Relaxed structures: SnPtSe4

In SnPtSe4, one Pt atom in 4 was replaced by Fe or In. All runs used one cell of 24 atoms, in which the atoms and the lattice relaxed.

Fe substituting for Pt in SnPtSe4 (Imma), 1 in 4, spin-polarized, relaxed in r2SCAN (VASP):
{"group": "P2/m", "cell": {"a": 7.443, "b": 7.699, "c": 10.581, "beta": 90.58}, "sites": [["Fe", "1d", 0.5, 0, 0], ["Pt", "1a", 0, 0, 0], ["Pt", "1f", 0, 0.5, 0.5], ["Pt", "1h", 0.5, 0.5, 0.5], ["Se", "2m", 0.0007, 0, 0.2381], ["Se", "2m", 0.4887, 0, 0.2322], ["Se", "2n", 0.0034, 0.5, 0.2611], ["Se", "2n", 0.4892, 0.5, 0.2609], ["Se", "4o", 0.25, 0.2793, 0.4987], ["Se", "4o", 0.2557, 0.2177, 0.0048], ["Sn", "4o", 0.2543, 0.2505, 0.7529]]}

Fe substituting for Pt in SnPtSe4 (Imma), 1 in 4, spin-polarized, relaxed in PBE (VASP):
{"group": "P2/m", "cell": {"a": 7.477, "b": 7.832, "c": 10.732, "beta": 90.79}, "sites": [["Fe", "1d", 0.5, 0, 0], ["Pt", "1a", 0, 0, 0], ["Pt", "1f", 0, 0.5, 0.5], ["Pt", "1h", 0.5, 0.5, 0.5], ["Se", "2m", 0.0017, 0, 0.2353], ["Se", "2m", 0.4866, 0, 0.2284], ["Se", "2n", 0.0039, 0.5, 0.2635], ["Se", "2n", 0.4858, 0.5, 0.2632], ["Se", "4o", 0.25, 0.2821, 0.5001], ["Se", "4o", 0.2584, 0.2124, 0.0043], ["Sn", "4o", 0.2555, 0.2511, 0.7538]]}

In substituting for Pt in SnPtSe4 (Imma), 1 in 4, relaxed in r2SCAN (VASP):
{"group": "P2/m", "cell": {"a": 7.476, "b": 7.757, "c": 10.755, "beta": 90.91}, "sites": [["In", "1b", 0, 0.5, 0], ["Pt", "1c", 0, 0, 0.5], ["Pt", "1e", 0.5, 0.5, 0], ["Pt", "1g", 0.5, 0, 0.5], ["Se", "2m", 0.0022, 0, 0.266], ["Se", "2m", 0.4924, 0, 0.2671], ["Se", "2n", 0.0014, 0.5, 0.2627], ["Se", "2n", 0.4911, 0.5, 0.2343], ["Se", "4o", 0.2511, 0.2185, 0.4993], ["Se", "4o", 0.2694, 0.2628, 0.9978], ["Sn", "4o", 0.251, 0.2542, 0.7493]]}

In substituting for Pt in SnPtSe4 (Imma), 1 in 4, relaxed in PBE (VASP):
{"group": "P2/m", "cell": {"a": 7.549, "b": 7.862, "c": 10.888, "beta": 91.0}, "sites": [["In", "1b", 0, 0.5, 0], ["Pt", "1c", 0, 0, 0.5], ["Pt", "1e", 0.5, 0.5, 0], ["Pt", "1g", 0.5, 0, 0.5], ["Se", "2m", 0.0022, 0, 0.2676], ["Se", "2m", 0.492, 0, 0.2686], ["Se", "2n", 0.0018, 0.5, 0.2629], ["Se", "2n", 0.4908, 0.5, 0.2325], ["Se", "4o", 0.2508, 0.2156, 0.4995], ["Se", "4o", 0.2707, 0.2648, 0.9972], ["Sn", "4o", 0.251, 0.2545, 0.7492]]}
